Relaxed structures: In5Ga3Te8

In In5Ga3Te8, every Te atom was replaced by P, S or Se. Each began in the structure of In5Ga3Te8, and the atoms and the lattice relaxed within its symmetry.

In5Ga3Te8 (C2), relaxed in PBEsol (VASP):
{"group": "C2", "cell": {"a": 11.599, "b": 6.979, "c": 11.7, "beta": 90.3}, "sites": [["Ga", "2a", 0, 0.5291, 0], ["Ga", "4c", 0.2487, 0.392, 0.2538], ["In", "2a", 0, 0.0284, 0], ["In", "2b", 0, 0.0184, 0.5], ["In", "2b", 0, 0.5172, 0.5], ["In", "4c", 0.2478, 0.9647, 0.2469], ["Te", "4c", 0.0062, 0.7625, 0.1809], ["Te", "4c", 0.008, 0.2692, 0.6901], ["Te", "4c", 0.1821, 0.2971, 0.9978], ["Te", "4c", 0.1904, 0.768, 0.4901]]}

In5Ga3P8 (C2), relaxed in PBEsol (VASP):
{"group": "C2", "cell": {"a": 11.842, "b": 6.649, "c": 9.373, "beta": 103.51}, "sites": [["Ga", "2a", 0, 0.4473, 0], ["Ga", "4c", 0.2057, 0.1274, 0.358], ["In", "2a", 0, 0.9527, 0], ["In", "2b", 0, 0.3974, 0.5], ["In", "2b", 0, 0.8782, 0.5], ["In", "4c", 0.1885, 0.1185, 0.774], ["P", "4c", 0.0197, 0.2212, 0.2029], ["P", "4c", 0.1503, 0.7372, 0.7593], ["P", "4c", 0.1521, 0.6797, 0.9886], ["P", "4c", 0.2118, 0.7782, 0.4106]]}

In5Ga3Se8 (C2), held on the lattice of In5Ga3Te8, relaxed in PBEsol (VASP):
{"group": "C2", "cell": {"a": 11.6, "b": 6.979, "c": 11.7, "beta": 90.3}, "sites": [["Ga", "2a", 0, 0.538, 0], ["Ga", "4c", 0.2306, 0.3481, 0.2328], ["In", "2a", 0, 0.033, 0], ["In", "2b", 0, 0.0397, 0.5], ["In", "2b", 0, 0.5404, 0.5], ["In", "4c", 0.2411, 0.9236, 0.2556], ["Se", "4c", 0.0039, 0.7672, 0.1605], ["Se", "4c", 0.0126, 0.2907, 0.6692], ["Se", "4c", 0.1605, 0.3045, 0.9984], ["Se", "4c", 0.1696, 0.7903, 0.4877]]}
